Crystal record: Cs2LiCoF6 (R-3m)

This crystal was modelled from Cs2NaCoF6 (R-3m) by replacing Na by Li.

Our DFT code relaxed the cell in PBEsol, with our DFT code's soft PAW datasets, plane waves to 420 eV, Gaussian smearing of 0.02 eV. A copy was also relaxed with the machine-learned potential MACE-MPA-0 and r2SCAN (our DFT code).

Computing times, on virtual CPUs of a shared Intel Xeon (Granite Rapids) server
Method | k-points | One run
PBEsol (our DFT code) | 4×4×4 | 64 s on 4 CPUs
r2SCAN (our DFT code) | 4×4×4 | 3 min on 2 CPUs
PBE0 (VASP) | 2×2×2 | not given
MACE-MPA-0 | n/a | under 1 s on 1 CPU
One run is the wall time to compute the 20-atom cell from scratch, at fixed geometry with those k-points, plus any analysis of its bands, orbitals and charges, which differs between methods.

A machine-learned potential finds that this structure, once disturbed, distorts and gains at least 5 meV per atom. PBEsol often misses the gap of magnetic compounds like this one. Bulk Cs2LiCoF6 was computed with parallel spins. At its relaxed geometry under PBEsol, one antiparallel start ends about 20 meV per magnetic atom higher, and no other order was tried.

The crystal is trigonal (R-3m). Its primitive cell in extended XYZ format, in Å:
20
Lattice="3.048 -5.2793 0 6.096 0 0 -3.048 1.7598 9.6515" pbc="T T T"
F 1.413 -2.704 8.572
F 4.683 -0.816 1.08
F 4.683 -2.704 8.572
F 4.354 -1.006 6.011
F 3.048 -0.252 3.64
F 3.048 -3.648 1.08
F 3.048 -3.267 6.011
F 3.048 0.129 8.572
F 4.354 -2.514 3.64
F 1.413 -0.816 1.08
F 1.742 -2.514 3.64
F 1.742 -1.006 6.011
Li 3.048 -1.76 7.552
Li 3.048 -1.76 2.1
Co 0 0 0
Co 3.048 -1.76 4.826
Cs 6.096 -3.52 1.396
Cs 6.096 -3.52 5.972
Cs 0 0 8.256
Cs 0 0 3.68

Property | Method and value
Formation energy (eV/atom) | PBEsol gives −2.456, r2SCAN gives −2.759
Spin moment per atom (μB) | PBEsol gives 0.40, r2SCAN gives 0.40
Volume per atom (Å³) | PBEsol gives 15.53, MACE-MPA-0 gives 17.38, r2SCAN gives 15.78

It has no band gap in PBEsol.

At 0 K, MACE-MPA-0 finds it unstable, with imaginary vibration at the zone centre (down to 117i cm⁻¹).